Crystal record: Pr2NiSi2 (C2/m)

The starting structure is that of Sm2RuGe2 (C2/m), with Sm replaced by Pr, Ru replaced by Ni, and Ge replaced by Si.

VASP relaxed the atoms and the lattice in PBE, with PBE PAW potentials (Si, Ni_pv, Pr_3), a 520 eV cutoff, Gaussian smearing of 0.1 eV and 7×7×3 k-points along the computed cell's own vectors. The spins are collinear and spin–orbit coupling is left out, so no moment has an orbital part. An atom's moment is the part within a sphere round it, so the atoms' moments needn't add up to the cell's.

Computing times, on virtual CPUs of a shared Intel Xeon server
Method | k-points | Work | Runs | Total CPU time
PBE (VASP) | 7×7×3 | 1 cell of 10 atoms, relaxed | 7 | 9.5 h
A total includes any relaxation, mostly from another method's geometry, and further runs for band edges, spin states, other properties or references, whose cells and meshes can differ.

The 4f electrons of Pr are frozen in the core, as in Pr³⁺, so no computed moment includes theirs. By Hund's rules the free ion has 3.2 μB, from spin and orbit together, and a crystal's field can lower that. The PBE formation energy is against the pure elements, each relaxed by the same method, and has no fitted corrections. In a test on known compounds, such values lay typically 0.05 eV per atom from measured enthalpies, and over 0.18 in one case of ten. It doesn't show whether the crystal is stable against other compounds.

Property | Method and value
Net spin moment of the 10-atom cell, without the 4f electrons of Pr | PBE gives 0.02 μB
Formation energy | PBE gives −0.696 eV/atom
Volume | PBE gives 21.28 Å³ per atom

In PBE the state given has no atom with a moment of 0.1 μB or more, and no gap or one of under 0.1 eV. Its spins started with sizes of 1.5 μB on Ni. The crystal was first relaxed from a start with parallel spins, and two other patterns of signs were then tried at that geometry. Both ended with much the same moments as the first. An order that wasn't tried may lie lower. The relaxation kept the symmetry of the atoms and their starting spins. Any distortions of under 0.02 Å were then averaged out.

The crystal is monoclinic, C2/m (No. 12), with a = 11.152 Å, b = 4.187 Å, c = 10.339 Å, β = 118.1°. These and the sites are of the conventional cell, and the computed one has 10 atoms.

Element | Site | Position | Spin moment in PBE, without the 4f electrons of Pr (μB)
Si | 4i | 0.0018, 0, 0.8807 | 0.00
Si | 4i | 0.1882, 0, 0.5622 | 0.00
Ni | 4i | 0.2122, 0, 0.3417 | 0.00
Pr | 4i | 0.6935, 0, 0.1078 | 0.00
Pr | 4i | 0.5008, 0, 0.3369 | 0.00